Relaxed structures: PtPdAuBi

In PtPdAuBi, one Bi atom in 8 was replaced by Mg or Pb. All runs used one cell of 32 atoms, in which the atoms and the lattice relaxed.

PtPdAuBi (F-43m), relaxed in r2SCAN:
{"group": "F-43m", "cell": {"a": 6.652}, "sites": [["Au", "4d", 0.25, 0.25, 0.75], ["Bi", "4c", 0.25, 0.25, 0.25], ["Pd", "4a", 0, 0, 0], ["Pt", "4b", 0, 0, 0.5]]}

PtPdAuBi (F-43m), relaxed in r2SCAN+SOC:
{"group": "F-43m", "cell": {"a": 6.648}, "sites": [["Au", "4d", 0.25, 0.25, 0.75], ["Bi", "4c", 0.25, 0.25, 0.25], ["Pd", "4a", 0, 0, 0], ["Pt", "4b", 0, 0, 0.5]]}

PtPdAuBi (F-43m), relaxed in HSE06:
{"group": "F-43m", "cell": {"a": 6.634}, "sites": [["Au", "4d", 0.25, 0.25, 0.75], ["Bi", "4c", 0.25, 0.25, 0.25], ["Pd", "4a", 0, 0, 0], ["Pt", "4b", 0, 0, 0.5]]}

Mg substituting for Bi in PtPdAuBi (F-43m), 1 in 8, relaxed in r2SCAN:
{"group": "F-43m", "cell": {"a": 13.23}, "sites": [["Au", "4c", 0.25, 0.25, 0.25], ["Au", "4d", 0.25, 0.25, 0.75], ["Au", "24f", 0, 0, 0.244], ["Bi", "4b", 0, 0, 0.5], ["Bi", "24g", 0.0013, 0.25, 0.25], ["Mg", "4a", 0, 0, 0], ["Pd", "16e", 0.1226, 0.1226, 0.1226], ["Pd", "16e", 0.1246, 0.1246, 0.6246], ["Pt", "16e", 0.1236, 0.1236, 0.3764], ["Pt", "16e", 0.1244, 0.1244, 0.8756]]}

Mg substituting for Bi in PtPdAuBi (F-43m), 1 in 8, relaxed in PBEsol:
{"group": "F-43m", "cell": {"a": 13.123}, "sites": [["Au", "4c", 0.25, 0.25, 0.25], ["Au", "4d", 0.25, 0.25, 0.75], ["Au", "24f", 0, 0, 0.2449], ["Bi", "4b", 0, 0, 0.5], ["Bi", "24g", 0.001, 0.25, 0.25], ["Mg", "4a", 0, 0, 0], ["Pd", "16e", 0.1229, 0.1229, 0.1229], ["Pd", "16e", 0.1246, 0.1246, 0.6246], ["Pt", "16e", 0.1239, 0.1239, 0.3761], ["Pt", "16e", 0.1244, 0.1244, 0.8756]]}

Mg substituting for Bi in PtPdAuBi (F-43m), 1 in 8, relaxed in r2SCAN+SOC:
{"group": "F-43m", "cell": {"a": 13.22}, "sites": [["Au", "4c", 0.25, 0.25, 0.25], ["Au", "4d", 0.25, 0.25, 0.75], ["Au", "24f", 0, 0, 0.2434], ["Bi", "4b", 0, 0, 0.5], ["Bi", "24g", 0.0016, 0.25, 0.25], ["Mg", "4a", 0, 0, 0], ["Pd", "16e", 0.1224, 0.1224, 0.1224], ["Pd", "16e", 0.1247, 0.1247, 0.6247], ["Pt", "16e", 0.1233, 0.1233, 0.3767], ["Pt", "16e", 0.1248, 0.1248, 0.8752]]}

Mg substituting for Bi in PtPdAuBi (F-43m), 1 in 8, relaxed in HSE06:
{"group": "F-43m", "cell": {"a": 13.198}, "sites": [["Au", "4c", 0.25, 0.25, 0.25], ["Au", "4d", 0.25, 0.25, 0.75], ["Au", "24f", 0, 0, 0.2447], ["Bi", "4b", 0, 0, 0.5], ["Bi", "24g", 0.0013, 0.25, 0.25], ["Mg", "4a", 0, 0, 0], ["Pd", "16e", 0.1231, 0.1231, 0.1231], ["Pd", "16e", 0.1246, 0.1246, 0.6246], ["Pt", "16e", 0.1238, 0.1238, 0.3762], ["Pt", "16e", 0.1251, 0.1251, 0.8749]]}

Pb substituting for Bi in PtPdAuBi (F-43m), 1 in 8, relaxed in r2SCAN:
{"group": "F-43m", "cell": {"a": 13.286}, "sites": [["Au", "4c", 0.25, 0.25, 0.25], ["Au", "4d", 0.25, 0.25, 0.75], ["Au", "24f", 0, 0, 0.2488], ["Bi", "4b", 0, 0, 0.5], ["Bi", "24g", 0, 0.25, 0.75], ["Pb", "4a", 0, 0, 0], ["Pd", "16e", 0.1244, 0.1244, 0.6244], ["Pd", "16e", 0.1248, 0.1248, 0.1248], ["Pt", "16e", 0.1244, 0.1244, 0.3756], ["Pt", "16e", 0.125, 0.125, 0.875]]}

Pb substituting for Bi in PtPdAuBi (F-43m), 1 in 8, relaxed in PBEsol:
{"group": "F-43m", "cell": {"a": 13.175}, "sites": [["Au", "4c", 0.25, 0.25, 0.25], ["Au", "4d", 0.25, 0.25, 0.75], ["Au", "24f", 0, 0, 0.2494], ["Bi", "4b", 0, 0, 0.5], ["Bi", "24g", 0.0002, 0.25, 0.75], ["Pb", "4a", 0, 0, 0], ["Pd", "16e", 0.1244, 0.1244, 0.6244], ["Pd", "16e", 0.1246, 0.1246, 0.1246], ["Pt", "16e", 0.1245, 0.1245, 0.8755], ["Pt", "16e", 0.1246, 0.1246, 0.3754]]}

Pb substituting for Bi in PtPdAuBi (F-43m), 1 in 8, relaxed in r2SCAN+SOC:
{"group": "F-43m", "cell": {"a": 13.276}, "sites": [["Au", "4c", 0.25, 0.25, 0.25], ["Au", "4d", 0.25, 0.25, 0.75], ["Au", "24f", 0, 0, 0.249], ["Bi", "4b", 0, 0, 0.5], ["Bi", "24g", 0.0001, 0.25, 0.75], ["Pb", "4a", 0, 0, 0], ["Pd", "16e", 0.1243, 0.1243, 0.6243], ["Pd", "16e", 0.1244, 0.1244, 0.1244], ["Pt", "16e", 0.1244, 0.1244, 0.3756], ["Pt", "16e", 0.1245, 0.1245, 0.8755]]}

Pb substituting for Bi in PtPdAuBi (F-43m), 1 in 8, relaxed in HSE06:
{"group": "F-43m", "cell": {"a": 13.253}, "sites": [["Au", "4c", 0.25, 0.25, 0.25], ["Au", "4d", 0.25, 0.25, 0.75], ["Au", "24f", 0, 0, 0.249], ["Bi", "4b", 0, 0, 0.5], ["Bi", "24g", 0.0001, 0.25, 0.75], ["Pb", "4a", 0, 0, 0], ["Pd", "16e", 0.1244, 0.1244, 0.6244], ["Pd", "16e", 0.1248, 0.1248, 0.1248], ["Pt", "16e", 0.1245, 0.1245, 0.3755], ["Pt", "16e", 0.125, 0.125, 0.875]]}
